Relaxed structures: SmAg2Ge2

Biaxial strain was applied to SmAg2Ge2 in the (001) plane. Positive strain is tensile. The atoms and the rest of the lattice relaxed, so that the only stress is the imposed one.

SmAg2Ge2 (I4/mmm), spin-polarized, relaxed in PBEsol (VASP):
{"group": "I4/mmm", "cell": {"a": 4.283, "c": 10.808}, "sites": [["Ag", "4d", 0, 0.5, 0.25], ["Ge", "4e", 0, 0, 0.3883], ["Sm", "2a", 0, 0, 0]]}

SmAg2Ge2 (I4/mmm), spin-polarized, relaxed in r2SCAN (VASP):
{"group": "I4/mmm", "cell": {"a": 4.347, "c": 10.909}, "sites": [["Ag", "4d", 0, 0.5, 0.25], ["Ge", "4e", 0, 0, 0.3889], ["Sm", "2a", 0, 0, 0]]}

SmAg2Ge2 (I4/mmm), -2% biaxial strain in the (001) plane, spin-polarized, relaxed in PBEsol (VASP):
{"group": "I4/mmm", "cell": {"a": 4.198, "c": 11.017}, "sites": [["Ag", "4d", 0, 0.5, 0.25], ["Ge", "4e", 0, 0, 0.3905], ["Sm", "2a", 0, 0, 0]]}

SmAg2Ge2 (I4/mmm), -1% biaxial strain in the (001) plane, spin-polarized, relaxed in PBEsol (VASP):
{"group": "I4/mmm", "cell": {"a": 4.241, "c": 10.91}, "sites": [["Ag", "4d", 0, 0.5, 0.25], ["Ge", "4e", 0, 0, 0.3894], ["Sm", "2a", 0, 0, 0]]}

SmAg2Ge2 (I4/mmm), -1% biaxial strain in the (001) plane, spin-polarized, relaxed in r2SCAN (VASP):
{"group": "I4/mmm", "cell": {"a": 4.303, "c": 11.008}, "sites": [["Ag", "4d", 0, 0.5, 0.25], ["Ge", "4e", 0, 0, 0.3901], ["Sm", "2a", 0, 0, 0]]}

SmAg2Ge2 (I4/mmm), +1% biaxial strain in the (001) plane, spin-polarized, relaxed in PBEsol (VASP):
{"group": "I4/mmm", "cell": {"a": 4.326, "c": 10.71}, "sites": [["Ag", "4d", 0, 0.5, 0.25], ["Ge", "4e", 0, 0, 0.3873], ["Sm", "2a", 0, 0, 0]]}

SmAg2Ge2 (I4/mmm), +2% biaxial strain in the (001) plane, spin-polarized, relaxed in PBEsol (VASP):
{"group": "I4/mmm", "cell": {"a": 4.369, "c": 10.613}, "sites": [["Ag", "4d", 0, 0.5, 0.25], ["Ge", "4e", 0, 0, 0.3862], ["Sm", "2a", 0, 0, 0]]}

SmAg2Ge2 (I4/mmm), +2% biaxial strain in the (001) plane, other dimensions held, spin-polarized, relaxed in PBEsol (VASP):
{"group": "I4/mmm", "cell": {"a": 4.369, "c": 10.808}, "sites": [["Ag", "4d", 0, 0.5, 0.25], ["Ge", "4e", 0, 0, 0.387], ["Sm", "2a", 0, 0, 0]]}
